Computed properties of TiAgF6 (Fm-3m)

This crystal was modelled from HfAgF6 (Fm-3m) by replacing Hf by Ti.

How was it computed?
VASP relaxed the cell in r2SCAN, with PBE PAW potentials (F, Ti_sv, Ag), a 520 eV cutoff, Gaussian smearing of 0.1 eV. A copy was also relaxed with PBEsol (VASP).

Computing times, on virtual CPUs of a shared Intel Xeon server
Method | k-points | One run
r2SCAN (VASP) | 8×8×8 | not given
r2SCAN (GPAW) | 8×8×8 | 2.4 min on 6 CPUs
PBEsol (VASP) | 8×8×8 | not given
rSCAN (VASP) | 8×8×8 | not given
r2SCAN-L (VASP) | 8×8×8 | not given
One run is the wall time to compute the 8-atom cell from scratch, at fixed geometry with those k-points, plus any analysis of its bands, orbitals and charges, which differs between methods.

A machine-learned potential finds that this structure, once disturbed, distorts and gains at least 32 meV per atom. The density of states is a broadened average over interpolated bands, and can be 20% or more from the value at the Fermi level itself.

What does the calculation predict?
Formation energy (eV/atom): r2SCAN gives −2.720, PBEsol gives −2.495
Volume per atom (Å³): r2SCAN gives 16.72, PBEsol gives 16.58
Density of states at E_F (states/eV per atom): r2SCAN gives 0.68, PBEsol gives 0.66

It has no band gap in r2SCAN, and the states at the Fermi level are mainly Ag d and F p. The hybrid HSE06 in the program VASP has no result, as it failed a test of convergence. The hybrid HSE03 in the program VASP has no result, as it failed a test of convergence.

What has been measured?
A sample of this composition has been made, with a cell that fits P-1 (quoted by Mueller et al., 2001).

What is known of its stability?
At 0 K, the machine-learned potential PET-MAD-S 1.6 finds it unstable against strain.

Where are the atoms?
The crystal is cubic (Fm-3m). Its primitive cell in JSON:
{"lattice_angstrom": [[0.0, 4.0592, 4.0592], [4.0592, 0.0, 4.0592], [4.0592, 4.0592, 0.0]], "species": ["F", "F", "F", "F", "F", "F", "Ag", "Ti"], "fractional": [[0.7307, 0.2693, 0.2693], [0.2693, 0.7307, 0.7307], [0.2693, 0.7307, 0.2693], [0.7307, 0.2693, 0.7307], [0.2693, 0.2693, 0.7307], [0.7307, 0.7307, 0.2693], [0.0, 0.0, 0.0], [0.5, 0.5, 0.5]]}